Crystal record: AlTaW4 (Cmmm)

AlTaW4 was built from TiTaW4 (Cmmm) by replacing Ti by Al.

r2SCAN: meta-GGA DFT (our DFT code), gave the structure
HSE06: hybrid DFT (our DFT code), relaxed for itself
PBEsol: plane-wave DFT (our DFT code), relaxed for itself
RPA@r2SCAN: random-phase approximation (VASP), at the r2SCAN geometry

Computing times, on virtual CPUs of a shared AMD EPYC server
Method | k-points | One run
r2SCAN (our DFT code) | 9×9×8 | 57 s on 1 CPU
PBEsol (our DFT code) | 9×9×8 | 37 s on 1 CPU
MS-B86bl (VASP) | 9×9×8 | not given
HSE06 (our DFT code) | 7×7×7 | 50 s on 4 CPUs
RPA@r2SCAN (VASP) | n/a | not given
One run is the wall time to compute the 6-atom cell from scratch, at fixed geometry with those k-points, plus any analysis of its bands, orbitals and charges, which differs between methods. The RPA's time for a cell covers about twenty starts of its program, on the primitive cell and several k-meshes, which count as one run.

The RPA's numerical error is about 5 meV per atom in a crystal with a clear gap and 15 in one without, or at times three times that, so it doesn't resolve smaller differences. HSE06 tends to make a metal's bands too wide and its moments too large, so a GGA is often nearer to measurement. The density of states is a broadened average over interpolated bands, and can be 20% or more from the value at the Fermi level itself.

Formation energy (eV/atom): r2SCAN gives 0.005, HSE06 gives 0.011, PBEsol gives 0.019, RPA@r2SCAN gives 0.035
Volume per atom (Å³): r2SCAN gives 16.13, HSE06 gives 16.09, PBEsol gives 15.88
Bulk modulus (GPa): HSE06 gives 253, PBEsol gives 248
Density of states at E_F (states/eV per atom): r2SCAN gives 0.77, HSE06 gives 0.46, PBEsol gives 0.91
Shear modulus (GPa): HSE06 gives 112, PBEsol gives 79
Debye temperature from elasticity (K): HSE06 gives 346, PBEsol gives 293
Highest phonon at Γ (cm⁻¹): r2SCAN gives 310, HSE06 gives 311, PBEsol gives 309

It has no band gap in r2SCAN, and the states at the Fermi level are mainly W d. It has none in HSE06 either.

At 0 K, r2SCAN finds no imaginary vibration at the zone centre.

The crystal is orthorhombic, Cmmm (No. 65), with a = 4.541 Å, b = 9.378 Å, c = 4.545 Å. Its sites are Al 2a (0, 0, 0); Ta 2c (0, 1/2, 1/2); W 4i (0, 0.323, 0), 4j (0, 0.170, 1/2).